Cubic Hf2Pt from first principles

The starting structure is a calculated one from the Materials Cloud three-dimensional crystals database, as copied in the data set Massive Atomic Diversity.

Method
We optimised the atoms and lattice with plane-wave r2SCAN in our DFT code, keeping the symmetry. For comparison we relaxed it with PBEsol (our DFT code) and the machine-learned potential MACE-MPA-0.

Computing times, on virtual CPUs of a shared AMD EPYC server
Method | k-points | One run
r2SCAN (our DFT code) | 3×3×3 | 82 s on 4 CPUs
r2SCAN (VASP) | 3×3×3 | not given
PBEsol (our DFT code) | 3×3×3 | 67 s on 2 CPUs
r2SCAN+SOC (our DFT code) | 3×3×3 | 3 min on 8 CPUs
SCAN+rVV10 (VASP) | 3×3×3 | not given
HSE06 (our DFT code) | 2×2×2 | 2.2 min on 4 CPUs
Hartree-Fock (our DFT code) | 2×2×2 | 5 min on 4 CPUs
MACE-MPA-0 | n/a | 1.1 s on 1 CPU
One run is the wall time to compute the 24-atom cell from scratch, at fixed geometry with those k-points, plus any analysis of its bands, orbitals and charges, which differs between methods. Semilocal runs correct the energies, forces and stresses of HSE06 (our DFT code) for a coarse k-mesh, and a single run's time leaves them out.

Structure
The crystal is cubic, Fd-3m (No. 227, origin choice 1), with a = 12.448 Å. Its sites are Hf 16c (0.1250, 0.1250, 0.1250), 48f (0, 0, 0.3135); Pt 32e (0.1517, 0.1517, 0.3483).

Properties
Formation energy (eV/atom): r2SCAN gives −0.846, PBEsol gives −0.754, MACE-MPA-0 gives −0.772
Bulk modulus (GPa): PBEsol gives 157, MACE-MPA-0 gives 140
Shear modulus (GPa): PBEsol gives 55, MACE-MPA-0 gives 34

Stability
At 0 K, PBEsol finds no imaginary vibration at the zone centre.